Relaxed structures: MgTiTa2O8

In MgTiTa2O8, every Ti atom was replaced by Si, Zr or Hf. Each began in the structure of MgTiTa2O8, and the atoms and the lattice relaxed within its symmetry.

MgHfTa2O8 (P2), held on the lattice of MgTiTa2O8, relaxed in PBEsol:
{"group": "P2", "cell": {"a": 4.65, "b": 5.636, "c": 5.003, "beta": 90.12}, "sites": [["Hf", "1c", 0.5, 0.6678, 0], ["Mg", "1d", 0.5, 0.3233, 0.5], ["O", "2e", 0.2234, 0.1012, 0.6837], ["O", "2e", 0.2279, 0.8957, 0.1788], ["O", "2e", 0.26, 0.6122, 0.6615], ["O", "2e", 0.2643, 0.3883, 0.1637], ["Ta", "1a", 0, 0.1847, 0], ["Ta", "1b", 0, 0.8295, 0.5]]}
